Relaxed structures: Ti2CoAl

In Ti2CoAl, every Al atom was replaced by Ge or Pb. Each began in the structure of Ti2CoAl, and the atoms and the lattice relaxed within its symmetry.

Ti2CoAl (F-43m), spin-polarized, relaxed in PBEsol (our DFT code):
{"group": "F-43m", "cell": {"a": 6.061}, "sites": [["Al", "4d", 0.25, 0.25, 0.75], ["Co", "4b", 0, 0, 0.5], ["Ti", "4a", 0, 0, 0], ["Ti", "4c", 0.25, 0.25, 0.25]]}

Ti2CoAl (F-43m), spin-polarized, relaxed in WC (GPAW):
{"group": "F-43m", "cell": {"a": 6.071}, "sites": [["Al", "4d", 0.25, 0.25, 0.75], ["Co", "4b", 0, 0, 0.5], ["Ti", "4a", 0, 0, 0], ["Ti", "4c", 0.25, 0.25, 0.25]]}

Ti2CoGe (F-43m), spin-polarized, relaxed in WC (GPAW):
{"group": "F-43m", "cell": {"a": 6.035}, "sites": [["Co", "4b", 0, 0, 0.5], ["Ge", "4d", 0.25, 0.25, 0.75], ["Ti", "4a", 0, 0, 0], ["Ti", "4c", 0.25, 0.25, 0.25]]}

Ti2CoGe (F-43m), spin-polarized, relaxed in r2SCAN (our DFT code):
{"group": "F-43m", "cell": {"a": 6.068}, "sites": [["Co", "4b", 0, 0, 0.5], ["Ge", "4d", 0.25, 0.25, 0.75], ["Ti", "4a", 0, 0, 0], ["Ti", "4c", 0.25, 0.25, 0.25]]}

Ti2CoGe (F-43m), spin-polarized, relaxed in LDA (CP2K):
{"group": "F-43m", "cell": {"a": 5.961}, "sites": [["Co", "4b", 0, 0, 0.5], ["Ge", "4d", 0.25, 0.25, 0.75], ["Ti", "4a", 0, 0, 0], ["Ti", "4c", 0.25, 0.25, 0.25]]}

Ti2CoPb (F-43m), spin-polarized, relaxed in WC (GPAW):
{"group": "F-43m", "cell": {"a": 6.359}, "sites": [["Co", "4b", 0, 0, 0.5], ["Pb", "4d", 0.25, 0.25, 0.75], ["Ti", "4a", 0, 0, 0], ["Ti", "4c", 0.25, 0.25, 0.25]]}

Ti2CoPb (F-43m), spin-polarized, relaxed in LDA (CP2K):
{"group": "F-43m", "cell": {"a": 6.277}, "sites": [["Co", "4b", 0, 0, 0.5], ["Pb", "4d", 0.25, 0.25, 0.75], ["Ti", "4a", 0, 0, 0], ["Ti", "4c", 0.25, 0.25, 0.25]]}

Ti2CoPb (F-43m), held on the lattice of Ti2CoAl, spin-polarized, relaxed in PBEsol (our DFT code):
{"group": "F-43m", "cell": {"a": 6.061}, "sites": [["Co", "4b", 0, 0, 0.5], ["Pb", "4d", 0.25, 0.25, 0.75], ["Ti", "4a", 0, 0, 0], ["Ti", "4c", 0.25, 0.25, 0.25]]}

Ti2CoPb (F-43m), held on the lattice of Ti2CoAl, spin-polarized, relaxed in WC (GPAW):
{"group": "F-43m", "cell": {"a": 6.071}, "sites": [["Co", "4b", 0, 0, 0.5], ["Pb", "4d", 0.25, 0.25, 0.75], ["Ti", "4a", 0, 0, 0], ["Ti", "4c", 0.25, 0.25, 0.25]]}

Ti2CoPb (F-43m), held on the lattice of Ti2CoAl, spin-polarized, relaxed in r2SCAN (our DFT code):
{"group": "F-43m", "cell": {"a": 6.126}, "sites": [["Co", "4b", 0, 0, 0.5], ["Pb", "4d", 0.25, 0.25, 0.75], ["Ti", "4a", 0, 0, 0], ["Ti", "4c", 0.25, 0.25, 0.25]]}

Ti2CoPb (F-43m), held on the lattice of Ti2CoAl, spin-polarized, relaxed in LDA (CP2K):
{"group": "F-43m", "cell": {"a": 5.987}, "sites": [["Co", "4b", 0, 0, 0.5], ["Pb", "4d", 0.25, 0.25, 0.75], ["Ti", "4a", 0, 0, 0], ["Ti", "4c", 0.25, 0.25, 0.25]]}
